Ag2In2Te3Se (Fmm2)

Ag2In2Te3Se was built from AgInTe2 (P-4m2) by replacing 25% of the Te by Se in an ordered pattern.

How was it computed?
The DFT code relaxed the cell in PBEsol, with the DFT code's soft PAW datasets, plane waves to 420 eV, Gaussian smearing of 0.02 eV. A copy was also relaxed with the machine-learned potential MACE-MPA-0.

Computing times, on virtual CPUs of a shared Intel Xeon (Granite Rapids) server
Method | k-points | One run
PBEsol | 4×4×4 | 1.7 min on 1 CPU
MACE-MPA-0 | n/a | under 1 s on 1 CPU
One run is the wall time to compute the 8-atom cell from scratch, at fixed geometry with those k-points, plus any analysis of its bands, orbitals and charges, which differs between methods.

Where are the atoms?
The crystal is orthorhombic (Fmm2). Its primitive cell in extended XYZ format, in Å:
8
Lattice="-4.4135 4.4746 0 -4.4135 -4.4746 0 4.4135 0 6.3767" pbc="T T T"
Ag -4.414 -4.36 0.069
Ag -4.414 -0.114 0.069
In -2.28 -2.237 3.137
In -2.133 2.237 3.137
Se -4.414 -2.237 1.576
Te -4.414 2.237 1.472
Te 2.207 0 4.835
Te -2.207 0 4.835

In has 1 Se at 2.64 and 3 Te at 2.81 to 2.82 Å; Ag has 1 Se at 2.60 and 3 Te at 2.73 to 2.74 Å.

What is known of its stability?
At 0 K, PBEsol finds no imaginary vibration at the zone centre. Its PBEsol energy of mixing from AgInTe2 and AgInSe2 in the P-4m2 structure is +6 meV/atom.

What does the calculation predict?
Property | PBEsol | MACE-MPA-0
Formation energy (eV/atom) | −0.243 | −0.344
Volume per atom (Å³) | 31.48 | 33.49
Bulk modulus (GPa) | 47 | 37
Shear modulus (GPa) | 14 | 11
Debye temperature from elasticity (K) | 162 | 148

It has no band gap in PBEsol.